Relaxed structures: YSc2N3

Films of YSc2N3 with (110) faces were cut to different thicknesses. Each has the bulk's composition, and bare surfaces. Indices refer to the conventional cell of the ordered crystal (I4/mmm). On the cubic axes of the simpler crystal in which Sc and Y aren't told apart, (110) is of the type {100}. The in-plane lattice was held at the bulk's, and all atoms relaxed.

The (110) surface of YSc2N3 (I4/mmm), 4.6 Å film, relaxed in PBEsol (Quantum ESPRESSO):
12
Lattice="4.6263 0 0 -2.3132 6.8904 0 0 0 15.3149" pbc="T T F"
Y 2.313 0 6.439
N 0 0 6.571
Sc 0 2.331 6.63
N 2.313 2.368 6.609
N 0 4.522 6.609
Sc 2.313 4.559 6.63
N 2.313 0 8.744
Sc 2.313 2.331 8.685
N 0 2.368 8.705
N 2.313 4.522 8.705
Sc 0 4.559 8.685
Y 0 0 8.876

The (110) surface of YSc2N3 (I4/mmm), 6.9 Å film, relaxed in PBEsol (Quantum ESPRESSO):
18
Lattice="4.6263 0 0 -2.3132 6.8904 0 0 0 17.6298" pbc="T T F"
Y 2.313 0 6.413
N 0 0 6.493
N 2.313 2.378 6.634
N 0 4.512 6.634
Sc 0 2.367 6.664
Sc 2.313 4.524 6.664
Y 0 0 8.815
N 2.313 0 8.815
Sc 2.313 2.292 8.815
N 0 2.355 8.815
N 2.313 4.535 8.815
Sc 0 4.599 8.815
Sc 0 2.367 10.966
N 2.313 2.378 10.995
N 0 4.512 10.995
Sc 2.313 4.524 10.966
N 0 0 11.137
Y 2.313 0 11.216

The (110) surface of YSc2N3 (I4/mmm), 9.3 Å film, relaxed in PBEsol (Quantum ESPRESSO):
24
Lattice="4.6263 0 0 -2.3132 6.8904 0 0 0 19.9447" pbc="T T F"
Y 2.313 0 6.407
N 0 0 6.495
Sc 0 2.367 6.677
N 2.313 2.381 6.656
N 0 4.51 6.656
Sc 2.313 4.523 6.677
Y 0 0 8.803
N 2.313 0 8.764
Sc 2.313 2.321 8.83
N 0 2.361 8.826
N 2.313 4.529 8.826
Sc 0 4.569 8.83
Y 2.313 0 11.141
Sc 0 2.321 11.115
N 2.313 2.361 11.119
N 0 4.529 11.119
Sc 2.313 4.569 11.115
N 0 0 11.181
N 0 2.381 13.289
Sc 2.313 2.367 13.267
Sc 0 4.523 13.267
N 2.313 4.51 13.289
Y 0 0 13.538
N 2.313 0 13.45
